Relaxed structures: VW2

In VW2, every V atom was replaced by Cr or Nb. Each began in the structure of VW2, and the atoms and the lattice relaxed within its symmetry.

VW2 (C2/m), relaxed in vdW-DF3-opt1 (Quantum ESPRESSO):
{"group": "C2/m", "cell": {"a": 9.29, "b": 4.371, "c": 5.365, "beta": 125.07}, "sites": [["V", "4i", 0.1664, 0, 0.2506], ["W", "4i", 0.0019, 0.5, 0.2504], ["W", "4i", 0.1678, 0, 0.7501]]}

CrW2 (C2/m), relaxed in PBEsol (our DFT code):
{"group": "C2/m", "cell": {"a": 9.18, "b": 4.31, "c": 5.317, "beta": 125.29}, "sites": [["Cr", "4i", 0.1665, 0, 0.2489], ["W", "4i", 0.0053, 0.5, 0.2536], ["W", "4i", 0.169, 0, 0.7502]]}

CrW2 (C2/m), relaxed in vdW-DF3-opt1 (Quantum ESPRESSO):
{"group": "C2/m", "cell": {"a": 9.205, "b": 4.32, "c": 5.331, "beta": 125.28}, "sites": [["Cr", "4i", 0.1665, 0, 0.2491], ["W", "4i", 0.0054, 0.5, 0.2535], ["W", "4i", 0.169, 0, 0.7502]]}

CrW2 (C2/m), relaxed in HSE06 (our DFT code):
{"group": "C2/m", "cell": {"a": 9.211, "b": 4.322, "c": 5.334, "beta": 125.33}, "sites": [["Cr", "4i", 0.1663, 0, 0.2478], ["W", "4i", 0.0079, 0.5, 0.2562], ["W", "4i", 0.17, 0, 0.7506]]}

NbW2 (C2/m), relaxed in r2SCAN (our DFT code):
{"group": "C2/m", "cell": {"a": 9.617, "b": 4.531, "c": 5.551, "beta": 125.13}, "sites": [["Nb", "4i", 0.168, 0, 0.0844], ["W", "4i", 0.0038, 0.5, 0.2543], ["W", "4i", 0.1647, 0, 0.5803]]}

NbW2 (C2/m), relaxed in PBEsol (our DFT code):
{"group": "C2/m", "cell": {"a": 9.551, "b": 4.507, "c": 5.521, "beta": 125.15}, "sites": [["Nb", "4i", 0.1677, 0, 0.0843], ["W", "4i", 0.0032, 0.5, 0.2538], ["W", "4i", 0.1651, 0, 0.5807]]}

NbW2 (C2/m), relaxed in vdW-DF3-opt1 (Quantum ESPRESSO):
{"group": "C2/m", "cell": {"a": 9.579, "b": 4.52, "c": 5.538, "beta": 125.16}, "sites": [["Nb", "4i", 0.1677, 0, 0.0842], ["W", "4i", 0.0033, 0.5, 0.2537], ["W", "4i", 0.165, 0, 0.5807]]}

NbW2 (C2/m), relaxed in HSE06 (our DFT code):
{"group": "C2/m", "cell": {"a": 9.595, "b": 4.513, "c": 5.533, "beta": 125.04}, "sites": [["Nb", "4i", 0.1682, 0, 0.0844], ["W", "4i", 0.0041, 0.5, 0.2543], ["W", "4i", 0.1646, 0, 0.5802]]}

CrW2 (C2/m), held on the lattice of VW2, relaxed in r2SCAN (our DFT code):
{"group": "C2/m", "cell": {"a": 9.313, "b": 4.382, "c": 5.372, "beta": 124.95}, "sites": [["Cr", "4i", 0.1667, 0, 0.2495], ["W", "4i", 0.0047, 0.5, 0.253], ["W", "4i", 0.1689, 0, 0.7498]]}

CrW2 (C2/m), held on the lattice of VW2, relaxed in PBEsol (our DFT code):
{"group": "C2/m", "cell": {"a": 9.265, "b": 4.361, "c": 5.348, "beta": 125.05}, "sites": [["Cr", "4i", 0.1669, 0, 0.2496], ["W", "4i", 0.0046, 0.5, 0.2529], ["W", "4i", 0.1687, 0, 0.7499]]}

CrW2 (C2/m), held on the lattice of VW2, relaxed in vdW-DF3-opt1 (Quantum ESPRESSO):
{"group": "C2/m", "cell": {"a": 9.29, "b": 4.371, "c": 5.364, "beta": 125.07}, "sites": [["Cr", "4i", 0.1669, 0, 0.2498], ["W", "4i", 0.0047, 0.5, 0.2529], ["W", "4i", 0.1687, 0, 0.7499]]}

CrW2 (C2/m), held on the lattice of VW2, relaxed in HSE06 (our DFT code):
{"group": "C2/m", "cell": {"a": 9.295, "b": 4.35, "c": 5.371, "beta": 124.84}, "sites": [["Cr", "4i", 0.1667, 0, 0.2486], ["W", "4i", 0.0071, 0.5, 0.2552], ["W", "4i", 0.1699, 0, 0.7502]]}
